Monoclinic MgCd4Zn3O8 from first principles

The starting structure is that of ZnO (P6_3mc), with 1/2 of the Zn replaced by Cd and 1/8 of the Zn replaced by Mg in one ordered arrangement.

VASP relaxed the cell in r2SCAN, with PBE PAW potentials (O, Mg, Zn, Cd), a 520 eV cutoff, Gaussian smearing of 0.02 eV. A copy was also relaxed with PBEsol (VASP) and the machine-learned potential SevenNet-l3i5.

Computing times, on virtual CPUs of a shared Intel Xeon server
Method | k-points | One run
r2SCAN (VASP) | 3×7×3 | 5.5 min on 8 CPUs
PBEsol (VASP) | 3×7×3 | 2.7 min on 4 CPUs
mBJ (VASP) | 3×7×3 | 5.7 min on 4 CPUs
SevenNet-l3i5 | n/a | 1.3 s on 1 CPU
One run is the wall time to compute the 16-atom cell from scratch, at fixed geometry with those k-points, plus any analysis of its bands, orbitals and charges, which differs between methods.

The crystal is monoclinic, Pm (No. 6), with a = 8.131 Å, b = 3.395 Å, c = 8.142 Å, β = 95.2°. Its sites are O 1b (0.640, 1/2, 0.455), 1a (0.003, 0, 0.640), 1a (0.889, 0, 0.253), 1b (0.205, 1/2, 0.388), 1b (0.138, 1/2, 0.954), 1a (0.504, 0, 0.143), 1a (0.391, 0, 0.753), 1b (0.705, 1/2, 0.890); Mg 1a (0.669, 0, 0.334); Zn 1a (0.170, 0, 0.831), 1a (0.081, 0, 0.418), 1a (0.581, 0, 0.921); Cd 1b (0.837, 1/2, 0.665), 1b (0.414, 1/2, 0.586), 1b (0.337, 1/2, 0.161), 1b (0.914, 1/2, 0.088). Mg has 4 O at 1.96 to 1.99 Å; Zn has 4 O at 1.96 to 2.00 Å; Cd has 4 O at 2.19 to 2.24 Å.

Property | Method and value
Formation energy (eV/atom) | r2SCAN gives −1.570, PBEsol gives −1.399, SevenNet-l3i5 gives −1.362
Bulk modulus (GPa) | SevenNet-l3i5 gives 109

At 0 K, SevenNet-l3i5 finds no imaginary vibration in a supercell of 64 atoms.